Relaxed structures: CaMnSi

Films of CaMnSi with (100) faces were cut to different thicknesses. Each has the bulk's composition, and bare surfaces. The in-plane lattice was held at the bulk's, and all atoms relaxed.

The (100) surface of CaMnSi (P4/nmm), 3.9 Å film, spin-polarized, relaxed in PBE (Quantum ESPRESSO):
6
Lattice="3.9342 0 0 0 7.7599 0 0 0 14.9672" pbc="T T F"
Ca 1.967 4.836 6.303
Mn 0 0.391 6.718
Si 1.967 1.729 6.91
Si 0 6.031 8.058
Mn 1.967 7.369 8.249
Ca 0 2.924 8.664

The (100) surface of CaMnSi (P4/nmm), 5.9 Å film, spin-polarized, relaxed in PBE (Quantum ESPRESSO):
9
Lattice="3.9342 0 0 0 7.7599 0 0 0 16.9345" pbc="T T F"
Ca 1.967 5.595 6.214
Si 1.967 1.206 6.53
Mn 0 0.061 6.992
Ca 0 2.692 8.467
Si 0 5.92 8.467
Mn 1.967 7.547 8.467
Mn 0 0.061 9.942
Si 1.967 1.206 10.405
Ca 1.967 5.595 10.721

The (100) surface of CaMnSi (P4/nmm), 7.9 Å film, spin-polarized, relaxed in PBE (Quantum ESPRESSO):
12
Lattice="3.9342 0 0 0 7.7599 0 0 0 18.9017" pbc="T T F"
Ca 1.967 5.722 6.295
Si 1.967 1.146 6.612
Mn 0 0.056 7.036
Ca 0 2.759 8.273
Si 0 6.051 8.594
Mn 1.967 7.634 8.756
Mn 0 0.126 10.145
Si 1.967 1.709 10.307
Ca 1.967 5.001 10.629
Mn 1.967 7.703 11.866
Si 0 6.614 12.29
Ca 0 2.038 12.606

The (100) surface of CaMnSi (P4/nmm), 9.8 Å film, spin-polarized, relaxed in PBE (Quantum ESPRESSO):
15
Lattice="3.9342 0 0 0 7.7599 0 0 0 20.869" pbc="T T F"
Ca 1.967 5.639 6.306
Si 1.967 1.171 6.512
Mn 0 0.058 6.862
Ca 0 2.589 8.353
Si 0 6.196 8.558
Mn 1.967 7.663 8.639
Si 1.967 1.499 10.434
Ca 1.967 5.034 10.434
Mn 0 7.758 10.434
Mn 1.967 7.663 12.23
Si 0 6.196 12.311
Ca 0 2.589 12.516
Mn 0 0.058 14.007
Si 1.967 1.171 14.357
Ca 1.967 5.639 14.563
